Relaxed structures: Be2Mg2Se3Te

A uniaxial stress strained Be2Mg2Se3Te along [1-100]. Positive strain is tensile. Indices refer to the conventional cell of the ordered crystal (R3m). The atoms and the rest of the lattice relaxed, so that the only stress is the imposed one.

Be2Mg2Se3Te (R3m), relaxed in LDA (VASP):
{"group": "R3m", "cell": {"a": 3.922, "c": 39.985}, "sites": [["Be", "3a", 0, 0, 0.2571], ["Be", "3a", 0, 0, 0.9948], ["Mg", "3a", 0, 0, 0.5107], ["Mg", "3a", 0, 0, 0.7419], ["Se", "3a", 0, 0, 0.0495], ["Se", "3a", 0, 0, 0.3119], ["Se", "3a", 0, 0, 0.5742], ["Te", "3a", 0, 0, 0.8097]]}

Be2Mg2Se3Te (R3m), -2% uniaxial strain along [1-100], relaxed in r2SCAN (our DFT code):
{"group": "Cm", "cell": {"a": 6.773, "b": 4.021, "c": 13.686, "beta": 99.99}, "sites": [["Be", "2a", 0.2583, 0, 0.7716], ["Be", "2a", 0.497, 0.5, 0.986], ["Mg", "2a", 0.0072, 0.5, 0.5308], ["Mg", "2a", 0.2401, 0.5, 0.2259], ["Se", "2a", 0.0513, 0, 0.1499], ["Se", "2a", 0.0735, 0.5, 0.7208], ["Se", "2a", 0.3127, 0, 0.9357], ["Te", "2a", 0.3099, 0.5, 0.4294]]}

Be2Mg2Se3Te (R3m), -2% uniaxial strain along [1-100], relaxed in PBEsol (our DFT code):
{"group": "Cm", "cell": {"a": 6.71, "b": 3.984, "c": 13.678, "beta": 99.87}, "sites": [["Be", "2a", 0.258, 0, 0.7719], ["Be", "2a", 0.4954, 0.5, 0.9846], ["Mg", "2a", 0.0091, 0.5, 0.5325], ["Mg", "2a", 0.2392, 0.5, 0.2261], ["Se", "2a", 0.0498, 0, 0.1478], ["Se", "2a", 0.0748, 0.5, 0.7226], ["Se", "2a", 0.3125, 0, 0.9356], ["Te", "2a", 0.3113, 0.5, 0.429]]}

Be2Mg2Se3Te (R3m), -2% uniaxial strain along [1-100], relaxed in LDA (VASP):
{"group": "Cm", "cell": {"a": 6.658, "b": 3.952, "c": 13.575, "beta": 99.95}, "sites": [["Be", "2a", 0.2577, 0, 0.7717], ["Be", "2a", 0.4957, 0.5, 0.9846], ["Mg", "2a", 0.0083, 0.5, 0.5326], ["Mg", "2a", 0.2402, 0.5, 0.2262], ["Se", "2a", 0.0506, 0, 0.148], ["Se", "2a", 0.0746, 0.5, 0.7226], ["Se", "2a", 0.3128, 0, 0.9356], ["Te", "2a", 0.3101, 0.5, 0.4289]]}

Be2Mg2Se3Te (R3m), -1% uniaxial strain along [1-100], relaxed in r2SCAN (our DFT code):
{"group": "Cm", "cell": {"a": 6.842, "b": 4.005, "c": 13.66, "beta": 99.84}, "sites": [["Be", "2a", 0.2578, 0, 0.7715], ["Be", "2a", 0.4962, 0.5, 0.986], ["Mg", "2a", 0.0087, 0.5, 0.5305], ["Mg", "2a", 0.2409, 0.5, 0.2257], ["Se", "2a", 0.0506, 0, 0.1501], ["Se", "2a", 0.0735, 0.5, 0.7209], ["Se", "2a", 0.3123, 0, 0.9358], ["Te", "2a", 0.3099, 0.5, 0.4295]]}

Be2Mg2Se3Te (R3m), -1% uniaxial strain along [1-100], relaxed in PBEsol (our DFT code):
{"group": "Cm", "cell": {"a": 6.779, "b": 3.968, "c": 13.652, "beta": 99.73}, "sites": [["Be", "2a", 0.2576, 0, 0.7718], ["Be", "2a", 0.4951, 0.5, 0.9846], ["Mg", "2a", 0.0099, 0.5, 0.5323], ["Mg", "2a", 0.2405, 0.5, 0.2259], ["Se", "2a", 0.0496, 0, 0.148], ["Se", "2a", 0.0745, 0.5, 0.7227], ["Se", "2a", 0.3121, 0, 0.9357], ["Te", "2a", 0.3106, 0.5, 0.4291]]}

Be2Mg2Se3Te (R3m), -1% uniaxial strain along [1-100], relaxed in LDA (VASP):
{"group": "Cm", "cell": {"a": 6.726, "b": 3.937, "c": 13.547, "beta": 99.79}, "sites": [["Be", "2a", 0.2576, 0, 0.7715], ["Be", "2a", 0.4954, 0.5, 0.9845], ["Mg", "2a", 0.0093, 0.5, 0.5323], ["Mg", "2a", 0.2411, 0.5, 0.226], ["Se", "2a", 0.05, 0, 0.1482], ["Se", "2a", 0.0745, 0.5, 0.7226], ["Se", "2a", 0.3124, 0, 0.9357], ["Te", "2a", 0.3097, 0.5, 0.4291]]}

Be2Mg2Se3Te (R3m), +1% uniaxial strain along [1-100], relaxed in r2SCAN (our DFT code):
{"group": "Cm", "cell": {"a": 6.98, "b": 3.976, "c": 13.609, "beta": 99.67}, "sites": [["Be", "2a", 0.2561, 0, 0.7713], ["Be", "2a", 0.4942, 0.5, 0.986], ["Mg", "2a", 0.0117, 0.5, 0.53], ["Mg", "2a", 0.2429, 0.5, 0.2252], ["Se", "2a", 0.0497, 0, 0.1506], ["Se", "2a", 0.0737, 0.5, 0.721], ["Se", "2a", 0.3117, 0, 0.9361], ["Te", "2a", 0.31, 0.5, 0.4298]]}

Be2Mg2Se3Te (R3m), +1% uniaxial strain along [1-100], relaxed in PBEsol (our DFT code):
{"group": "Cm", "cell": {"a": 6.916, "b": 3.94, "c": 13.599, "beta": 99.59}, "sites": [["Be", "2a", 0.2566, 0, 0.7715], ["Be", "2a", 0.4944, 0.5, 0.9846], ["Mg", "2a", 0.0116, 0.5, 0.5317], ["Mg", "2a", 0.2432, 0.5, 0.2254], ["Se", "2a", 0.0493, 0, 0.1486], ["Se", "2a", 0.074, 0.5, 0.7228], ["Se", "2a", 0.3118, 0, 0.936], ["Te", "2a", 0.3092, 0.5, 0.4295]]}

Be2Mg2Se3Te (R3m), +1% uniaxial strain along [1-100], relaxed in LDA (VASP):
{"group": "Cm", "cell": {"a": 6.862, "b": 3.909, "c": 13.49, "beta": 99.53}, "sites": [["Be", "2a", 0.2566, 0, 0.7713], ["Be", "2a", 0.4942, 0.5, 0.9846], ["Mg", "2a", 0.0121, 0.5, 0.5318], ["Mg", "2a", 0.2427, 0.5, 0.2254], ["Se", "2a", 0.049, 0, 0.1488], ["Se", "2a", 0.0741, 0.5, 0.7228], ["Se", "2a", 0.3116, 0, 0.936], ["Te", "2a", 0.3098, 0.5, 0.4294]]}

Be2Mg2Se3Te (R3m), +2% uniaxial strain along [1-100], relaxed in r2SCAN (our DFT code):
{"group": "Cm", "cell": {"a": 7.049, "b": 3.962, "c": 13.584, "beta": 99.61}, "sites": [["Be", "2a", 0.2549, 0, 0.7712], ["Be", "2a", 0.4927, 0.5, 0.9861], ["Mg", "2a", 0.0133, 0.5, 0.5297], ["Mg", "2a", 0.2438, 0.5, 0.225], ["Se", "2a", 0.0493, 0, 0.1509], ["Se", "2a", 0.0743, 0.5, 0.721], ["Se", "2a", 0.3116, 0, 0.9362], ["Te", "2a", 0.3102, 0.5, 0.43]]}

Be2Mg2Se3Te (R3m), +2% uniaxial strain along [1-100], relaxed in PBEsol (our DFT code):
{"group": "Cm", "cell": {"a": 6.984, "b": 3.927, "c": 13.571, "beta": 99.51}, "sites": [["Be", "2a", 0.2557, 0, 0.7714], ["Be", "2a", 0.4935, 0.5, 0.9846], ["Mg", "2a", 0.0127, 0.5, 0.5314], ["Mg", "2a", 0.2444, 0.5, 0.2251], ["Se", "2a", 0.0492, 0, 0.1489], ["Se", "2a", 0.074, 0.5, 0.7229], ["Se", "2a", 0.3115, 0, 0.9361], ["Te", "2a", 0.309, 0.5, 0.4296]]}

Be2Mg2Se3Te (R3m), +2% uniaxial strain along [1-100], relaxed in LDA (VASP):
{"group": "Cm", "cell": {"a": 6.929, "b": 3.896, "c": 13.461, "beta": 99.46}, "sites": [["Be", "2a", 0.2557, 0, 0.7712], ["Be", "2a", 0.4933, 0.5, 0.9846], ["Mg", "2a", 0.0136, 0.5, 0.5315], ["Mg", "2a", 0.2436, 0.5, 0.2252], ["Se", "2a", 0.0486, 0, 0.1491], ["Se", "2a", 0.074, 0.5, 0.7228], ["Se", "2a", 0.3112, 0, 0.9361], ["Te", "2a", 0.31, 0.5, 0.4296]]}

Be2Mg2Se3Te (R3m), +2% uniaxial strain along [1-100], other dimensions held, relaxed in r2SCAN (our DFT code):
{"group": "Cm", "cell": {"a": 7.049, "b": 3.99, "c": 13.643, "beta": 99.92}, "sites": [["Be", "2a", 0.2549, 0, 0.7714], ["Be", "2a", 0.4937, 0.5, 0.9863], ["Mg", "2a", 0.0115, 0.5, 0.5294], ["Mg", "2a", 0.2451, 0.5, 0.2248], ["Se", "2a", 0.0509, 0, 0.151], ["Se", "2a", 0.0735, 0.5, 0.7208], ["Se", "2a", 0.3119, 0, 0.9362], ["Te", "2a", 0.3085, 0.5, 0.43]]}

Be2Mg2Se3Te (R3m), +2% uniaxial strain along [1-100], other dimensions held, relaxed in PBEsol (our DFT code):
{"group": "Cm", "cell": {"a": 6.984, "b": 3.953, "c": 13.634, "beta": 99.83}, "sites": [["Be", "2a", 0.2551, 0, 0.7716], ["Be", "2a", 0.4943, 0.5, 0.9848], ["Mg", "2a", 0.011, 0.5, 0.5312], ["Mg", "2a", 0.2461, 0.5, 0.225], ["Se", "2a", 0.0511, 0, 0.1489], ["Se", "2a", 0.073, 0.5, 0.7227], ["Se", "2a", 0.3119, 0, 0.9361], ["Te", "2a", 0.3073, 0.5, 0.4297]]}

Be2Mg2Se3Te (R3m), +2% uniaxial strain along [1-100], other dimensions held, relaxed in LDA (VASP):
{"group": "Cm", "cell": {"a": 6.929, "b": 3.922, "c": 13.527, "beta": 99.83}, "sites": [["Be", "2a", 0.2553, 0, 0.7713], ["Be", "2a", 0.4945, 0.5, 0.9848], ["Mg", "2a", 0.0109, 0.5, 0.5312], ["Mg", "2a", 0.2462, 0.5, 0.2251], ["Se", "2a", 0.0512, 0, 0.1492], ["Se", "2a", 0.073, 0.5, 0.7227], ["Se", "2a", 0.3119, 0, 0.9361], ["Te", "2a", 0.3071, 0.5, 0.4296]]}
